Relaxed structures: Pd2B

In Pd2B at 4 GPa, every Pd atom was replaced by Ni, Ag or Au. Each began in the structure of Pd2B, and the atoms and the lattice relaxed at 4 GPa within its symmetry.

Ni2B (Immm), at 4 GPa, relaxed in r2SCAN (VASP):
{"group": "Immm", "cell": {"a": 3.384, "b": 3.392, "c": 4.791}, "sites": [["B", "2a", 0, 0, 0], ["Ni", "4j", 0, 0.5, 0.2499]]}

Ni2B (Immm), at 4 GPa, relaxed in PBEsol (VASP):
{"group": "Immm", "cell": {"a": 3.376, "b": 3.384, "c": 4.78}, "sites": [["B", "2a", 0, 0, 0], ["Ni", "4j", 0, 0.5, 0.2499]]}

Ag2B (Immm), at 4 GPa, relaxed in r2SCAN (VASP):
{"group": "Immm", "cell": {"a": 3.918, "b": 3.923, "c": 5.54}, "sites": [["Ag", "4j", 0, 0.5, 0.2504], ["B", "2a", 0, 0, 0]]}

Ag2B (Immm), at 4 GPa, relaxed in PBEsol (VASP):
{"group": "Immm", "cell": {"a": 3.877, "b": 3.882, "c": 5.482}, "sites": [["Ag", "4j", 0, 0.5, 0.2503], ["B", "2a", 0, 0, 0]]}

Au2B (Pnnm), at 4 GPa, relaxed in r2SCAN (VASP):
{"group": "Pnnm", "cell": {"a": 4.996, "b": 4.998, "c": 3.635}, "sites": [["Au", "4g", 0.1966, 0.804, 0.5], ["B", "2a", 0, 0, 0]]}

Au2B (Pnnm), at 4 GPa, relaxed in PBEsol (VASP):
{"group": "Pnnm", "cell": {"a": 4.956, "b": 4.974, "c": 3.585}, "sites": [["Au", "4g", 0.1967, 0.8052, 0.5], ["B", "2a", 0, 0, 0]]}
